Relaxed structures: MoSiO2

Hydrostatic pressure was applied to MoSiO2. The atoms and the lattice relaxed at each pressure.

MoSiO2 (P3m1), at 1 GPa, relaxed in r2SCAN+rVV10 (VASP):
{"group": "P3m1", "cell": {"a": 2.735, "c": 7.008}, "sites": [["Mo", "1b", "1/3", "2/3", 0.479], ["O", "1a", 0, 0, 0.2661], ["O", "1c", "2/3", "1/3", 0.6665], ["Si", "1a", 0, 0, 0.0208]]}

MoSiO2 (P3m1), at 1 GPa, relaxed in rev-vdW-DF2 (VASP):
{"group": "P3m1", "cell": {"a": 2.751, "c": 6.984}, "sites": [["Mo", "1b", "1/3", "2/3", 0.4792], ["O", "1a", 0, 0, 0.2682], ["O", "1c", "2/3", "1/3", 0.6678], ["Si", "1a", 0, 0, 0.0171]]}

MoSiO2 (P3m1), at 2 GPa, relaxed in r2SCAN+rVV10 (VASP):
{"group": "P3m1", "cell": {"a": 2.729, "c": 6.976}, "sites": [["Mo", "1b", "1/3", "2/3", 0.4793], ["O", "1a", 0, 0, 0.2657], ["O", "1c", "2/3", "1/3", 0.6681], ["Si", "1a", 0, 0, 0.0193]]}

MoSiO2 (P3m1), at 2 GPa, relaxed in rev-vdW-DF2 (VASP):
{"group": "P3m1", "cell": {"a": 2.745, "c": 6.951}, "sites": [["Mo", "1b", "1/3", "2/3", 0.4796], ["O", "1a", 0, 0, 0.2677], ["O", "1c", "2/3", "1/3", 0.6695], ["Si", "1a", 0, 0, 0.0156]]}

MoSiO2 (P3m1), at 4 GPa, relaxed in r2SCAN+rVV10 (VASP):
{"group": "P3m1", "cell": {"a": 2.718, "c": 6.921}, "sites": [["Mo", "1b", "1/3", "2/3", 0.4799], ["O", "1a", 0, 0, 0.2649], ["O", "1c", "2/3", "1/3", 0.6709], ["Si", "1a", 0, 0, 0.0168]]}

MoSiO2 (P3m1), at 4 GPa, relaxed in rev-vdW-DF2 (VASP):
{"group": "P3m1", "cell": {"a": 2.733, "c": 6.896}, "sites": [["Mo", "1b", "1/3", "2/3", 0.4801], ["O", "1a", 0, 0, 0.2669], ["O", "1c", "2/3", "1/3", 0.6723], ["Si", "1a", 0, 0, 0.0131]]}
